TiNb3Ru4 (Im-3m)

TiNb3Ru4 was modelled from TiRu (Pm-3m) by replacing 75% of the Ti by Nb in an ordered pattern.

How was it computed?
The geometry is from r2SCAN (500 eV cutoff) under symmetry constraints. Values from the hybrid HSE06, PBEsol and the machine-learned potential PET-OMat-S follow a separate relaxation.

Computing times, on virtual CPUs of a shared AMD EPYC server
Method | k-points | One run
r2SCAN | 8×8×8 | 38 s on 1 CPU
PBEsol | 8×8×8 | 21 s on 1 CPU
HSE06 | 7×7×7 | 42 s on 6 CPUs
PET-OMat-S | n/a | under 1 s on 1 CPU
One run is the wall time to compute the 8-atom cell from scratch, at fixed geometry with those k-points, plus any analysis of its bands, orbitals and charges, which differs between methods.

A machine-learned potential finds that this structure, once disturbed, distorts and gains at least 16 meV per atom. HSE06 tends to make a metal's bands too wide and its moments too large, so a GGA is often nearer to measurement. The density of states is a broadened average over interpolated bands, and can be 20% or more from the value at the Fermi level itself.

Where are the atoms?
The crystal is cubic (Im-3m). Its primitive cell in POSCAR format:
TiNb3Ru4
1.0
3.1377 3.1377 3.1377
-3.1377 3.1377 -3.1377
-3.1377 -3.1377 3.1377
Nb Ti Ru
3 1 4
Direct
0 0 0
0 0.5 0.5
0.5 0.5 0
0.5 0 0.5
0.5 0 0
0.5 0.5 0.5
0 0 0.5
0 0.5 0

What does the calculation predict?
Property | Method and value
Formation energy (eV/atom) | r2SCAN gives −0.364, HSE06 gives −0.467, PBEsol gives −0.298, PET-OMat-S gives −0.287
Volume per atom (Å³) | r2SCAN gives 15.45, HSE06 gives 15.21, PBEsol gives 15.16, PET-OMat-S gives 15.75
Density of states within 0.4 eV of E_F (states/eV per atom) | r2SCAN gives 1.28, HSE06 gives 0.99, PBEsol gives 1.30

It has no band gap in r2SCAN, and the states at the Fermi level are mainly Ru d and Nb d. It has none in HSE06 either.

What is known of its stability?
At 0 K, PBEsol finds it unstable against strain, though HSE06 finds no imaginary vibration at the zone centre.